Computed properties of MgCd2ZnS3O (Pm)

MgCd2ZnS3O was built from MgCd2ZnO4 (Amm2; itself made from ZnO by substitution) by replacing 75% of the O by S in an ordered pattern.

Structure relaxed by PBE in a DFT program. Relaxed separately: the machine-learned potential MACE-MPA-0.

Computing times, on virtual CPUs of a shared Intel Xeon (Granite Rapids) server
Method | k-points | One run
PBE | 8×5×5 | 3.1 min on 1 CPU
MACE-MPA-0 | n/a | under 1 s on 1 CPU
One run is the wall time to compute the 8-atom cell from scratch, at fixed geometry with those k-points, plus any analysis of its bands, orbitals and charges, which differs between methods.

The formation energy's elemental references include the S8 molecule.

Monoclinic, Pm (No. 6), with a = 6.452 Å, b = 3.956 Å, c = 6.864 Å, β = 90.4°
S 1b (0.801, 1/2, 0.147), 1a (0.717, 0, 0.692), 1a (0.276, 0, 0.330)
O 1b (0.184, 1/2, 0.844)
Mg 1b (0.181, 1/2, 0.138)
Zn 1b (0.867, 1/2, 0.812)
Cd 1a (0.673, 0, 0.324), 1a (0.302, 0, 0.712)

Mg has 1 O at 2.02 and 3 S at 2.45 Å; Zn has 1 O at 2.06 and 3 S at 2.34 to 2.35 Å.

Band gap (eV): PBE gives 0.70
Formation energy (eV/atom): PBE gives −0.970, MACE-MPA-0 gives −1.000
Volume per atom (Å³): PBE gives 21.90, MACE-MPA-0 gives 22.00
Bulk modulus (GPa): PBE gives 45, MACE-MPA-0 gives 48
Harmonic-mean electron mass (m_e): PBE gives 0.182
Harmonic-mean hole mass (m_e): PBE gives 0.51
Shear modulus (GPa): PBE gives 16, MACE-MPA-0 gives 17
Debye temperature from elasticity (K): PBE gives 238, MACE-MPA-0 gives 244

In PBE the gap is direct; the valence edge is mainly S p.

At 0 K, PBE finds no imaginary vibration at the zone centre. Its PBE energy of mixing from MgCd2ZnO4 and MgCd2ZnS4 in the Amm2 structure is +41 meV/atom.